Hexagonal Pt8SiGe3 from first principles

This crystal was built from Co8SiGe3 (P-6m2; itself made from Co2Ge by substitution) by replacing Co by Ni, then replacing Ni by Pt.

Method
Structure relaxed by PBE in the program VASP. Also run on that structure: LAK (VASP). Relaxed separately: the machine-learned potential SevenNet-l3i5.

Computing times, on virtual CPUs of a shared server
Method | k-points | Work | Runs | Total CPU time
PBE (VASP) | 9×9×3 | 4 cells of 12 atoms, relaxed | 18 | 49 min
LAK (VASP) | 9×9×3 | 4 cells of 12 atoms, fixed geometry | 11 | 69 min
SevenNet-l3i5 | n/a | 4 cells of 12 atoms, relaxed, some with phonons and elastic constants | 73 | 1 min
This crystal was computed as one of a series. A total includes any relaxation, mostly from another method's geometry, and further runs for band edges, spin states, other properties or references, whose cells and meshes can differ.

A machine-learned potential finds that this structure, once disturbed, distorts and gains at least 77 meV per atom. The density of states is a broadened average over interpolated bands, and can be 20% or more from the value at the Fermi level itself.

Structure
{"space_group": "P-6m2 (No. 187)", "abc_angstrom": [4.183, 4.183, 12.573], "angles": [90, 90, 120], "sites": [["Si", "1a", 0, 0, 0], ["Pt", "1c", 0.3333, 0.6667, 0], ["Pt", "2i", 0.6667, 0.3333, 0.114], ["Pt", "2g", 0, 0, 0.2254], ["Pt", "1d", 0.3333, 0.6667, 0.5], ["Pt", "2i", 0.6667, 0.3333, 0.3658], ["Ge", "2h", 0.3333, 0.6667, 0.275], ["Ge", "1b", 0, 0, 0.5]]}

Properties
Property | Method and value
Formation energy (eV/atom) | PBE gives −0.283, SevenNet-l3i5 gives −0.352
Volume per atom (Å³) | PBE gives 15.87, SevenNet-l3i5 gives 15.67
Density of states within 0.4 eV of E_F (states/eV per atom) | PBE gives 0.47, LAK gives 0.40

It has no band gap in PBE, and the states at the Fermi level are mainly Pt d.

Stability
At 0 K, SevenNet-l3i5 finds it unstable against strain.